Relaxed structures: GdSn3

In GdSn3, one Gd atom in 8 was replaced by Sr, Y or La. All runs used one cell of 32 atoms, in which the atoms and the lattice relaxed.

GdSn3 (P4/mmm), spin-polarized, relaxed in PBEsol:
{"group": "P4/mmm", "cell": {"a": 4.646, "c": 4.65}, "sites": [["Gd", "1a", 0, 0, 0], ["Sn", "1c", 0.5, 0.5, 0], ["Sn", "2e", 0, 0.5, 0.5]]}

GdSn3 (P4/mmm), spin-polarized, relaxed in r2SCAN:
{"group": "P4/mmm", "cell": {"a": 4.706, "c": 4.697}, "sites": [["Gd", "1a", 0, 0, 0], ["Sn", "1c", 0.5, 0.5, 0], ["Sn", "2e", 0, 0.5, 0.5]]}

Sr substituting for Gd in GdSn3 (P4/mmm), 1 in 8, spin-polarized, relaxed in PBEsol:
{"group": "I4/mmm", "cell": {"a": 9.322, "c": 18.664}, "sites": [["Gd", "2b", 0, 0, 0.5], ["Gd", "4c", 0, 0.5, 0], ["Gd", "4d", 0, 0.5, 0.25], ["Gd", "4e", 0, 0, 0.2487], ["Sn", "8f", 0.25, 0.25, 0.25], ["Sn", "8h", 0.2472, 0.2472, 0.5], ["Sn", "16n", 0, 0.2492, 0.3746], ["Sn", "16n", 0, 0.2527, 0.1263], ["Sr", "2a", 0, 0, 0]]}

Sr substituting for Gd in GdSn3 (P4/mmm), 1 in 8, spin-polarized, relaxed in r2SCAN:
{"group": "I4/mmm", "cell": {"a": 9.431, "c": 18.911}, "sites": [["Gd", "2b", 0, 0, 0.5], ["Gd", "4c", 0, 0.5, 0], ["Gd", "4d", 0, 0.5, 0.25], ["Gd", "4e", 0, 0, 0.2486], ["Sn", "8f", 0.25, 0.25, 0.25], ["Sn", "8h", 0.2468, 0.2468, 0.5], ["Sn", "16n", 0, 0.2491, 0.3746], ["Sn", "16n", 0, 0.2531, 0.1265], ["Sr", "2a", 0, 0, 0]]}

Y substituting for Gd in GdSn3 (P4/mmm), 1 in 8, spin-polarized, relaxed in PBEsol:
{"group": "I4/mmm", "cell": {"a": 9.291, "c": 18.604}, "sites": [["Gd", "2b", 0, 0, 0.5], ["Gd", "4c", 0, 0.5, 0], ["Gd", "4d", 0, 0.5, 0.25], ["Gd", "4e", 0, 0, 0.2495], ["Sn", "8f", 0.25, 0.25, 0.25], ["Sn", "8h", 0.2497, 0.2497, 0], ["Sn", "16n", 0, 0.2497, 0.1248], ["Sn", "16n", 0, 0.25, 0.3749], ["Y", "2a", 0, 0, 0]]}

Y substituting for Gd in GdSn3 (P4/mmm), 1 in 8, spin-polarized, relaxed in r2SCAN:
{"group": "I4/mmm", "cell": {"a": 9.407, "c": 18.802}, "sites": [["Gd", "2b", 0, 0, 0.5], ["Gd", "4c", 0, 0.5, 0], ["Gd", "4d", 0, 0.5, 0.25], ["Gd", "4e", 0, 0, 0.2494], ["Sn", "8f", 0.25, 0.25, 0.25], ["Sn", "8h", 0.2496, 0.2496, 0], ["Sn", "16n", 0, 0.2496, 0.1247], ["Sn", "16n", 0, 0.2499, 0.3749], ["Y", "2a", 0, 0, 0]]}

La substituting for Gd in GdSn3 (P4/mmm), 1 in 8, spin-polarized, relaxed in PBEsol:
{"group": "I4/mmm", "cell": {"a": 9.312, "c": 18.654}, "sites": [["Gd", "2b", 0, 0, 0.5], ["Gd", "4c", 0, 0.5, 0], ["Gd", "4d", 0, 0.5, 0.25], ["Gd", "4e", 0, 0, 0.2494], ["La", "2a", 0, 0, 0], ["Sn", "8f", 0.25, 0.25, 0.25], ["Sn", "8h", 0.2474, 0.2474, 0.5], ["Sn", "16n", 0, 0.2496, 0.3748], ["Sn", "16n", 0, 0.2528, 0.1262]]}

La substituting for Gd in GdSn3 (P4/mmm), 1 in 8, spin-polarized, relaxed in r2SCAN:
{"group": "I4/mmm", "cell": {"a": 9.429, "c": 18.865}, "sites": [["Gd", "2b", 0, 0, 0.5], ["Gd", "4c", 0, 0.5, 0], ["Gd", "4d", 0, 0.5, 0.25], ["Gd", "4e", 0, 0, 0.2499], ["La", "2a", 0, 0, 0], ["Sn", "8f", 0.25, 0.25, 0.25], ["Sn", "8h", 0.247, 0.247, 0.5], ["Sn", "16n", 0, 0.2496, 0.3749], ["Sn", "16n", 0, 0.2531, 0.1265]]}
